Crystal record: SnGeCSi5 (Cm)

SnGeCSi5 was modelled from SnGe2Si5 (Cm; itself made from Si by substitution) by replacing 50% of the Ge by C in an ordered pattern.

Structure relaxed by r2SCAN in our DFT code. Also run on that structure: LDA (VASP). Relaxed separately: PBEsol (our DFT code) and the machine-learned potential MACE-MPA-0.

Computing times, on virtual CPUs of a shared Intel Xeon (Granite Rapids) server
Method | k-points | One run
r2SCAN (our DFT code) | 10×10×5 | 3.2 min on 2 CPUs
PBEsol (our DFT code) | 10×10×5 | 2.9 min on 1 CPU
LDA (VASP) | 10×10×5 | not given
r2SCAN+rVV10 (VASP) | 10×10×5 | not given
MACE-MPA-0 | n/a | under 1 s on 1 CPU
One run is the wall time to compute the 8-atom cell from scratch, at fixed geometry with those k-points, plus any analysis of its bands, orbitals and charges, which differs between methods.

The formation energy's elemental references include diamond-cubic C. The density of states is a broadened average over interpolated bands, and can be 20% or more from the value at the Fermi level itself.

data_SnGeCSi5
_symmetry_space_group_name_H-M 'Cm'
_symmetry_Int_Tables_number 8
_cell_length_a 12.579
_cell_length_b 3.755
_cell_length_c 6.565
_cell_angle_alpha 90
_cell_angle_beta 99.78
_cell_angle_gamma 90
loop_
_atom_site_label
_atom_site_fract_x
_atom_site_fract_y
_atom_site_fract_z
Si1 0.7239 0 0.589
Si2 0.4304 0 0.773
Si3 0.1782 0 0.0391
Si4 0.6222 0 0.8498
Si5 0.9209 0 0.3567
C1 0.878 0 0.6299
Ge1 0.3706 0 0.1256
Sn1 0.1257 0 0.3869

Property | r2SCAN | PBEsol | MACE-MPA-0 | LDA
Formation energy (eV/atom) | 0.287 | 0.267 | 0.249 | n/a
Volume per atom (Å³) | 19.10 | 18.86 | 19.18 | n/a
Bulk modulus (GPa) | n/a | n/a | 60 | n/a
Density of states within 0.4 eV of E_F (states/eV per atom) | 0.12 | 0.17 | n/a | 0.16

It has no band gap in r2SCAN.

At 0 K, r2SCAN finds no imaginary vibration at the zone centre. In r2SCAN it is unstable against its elements.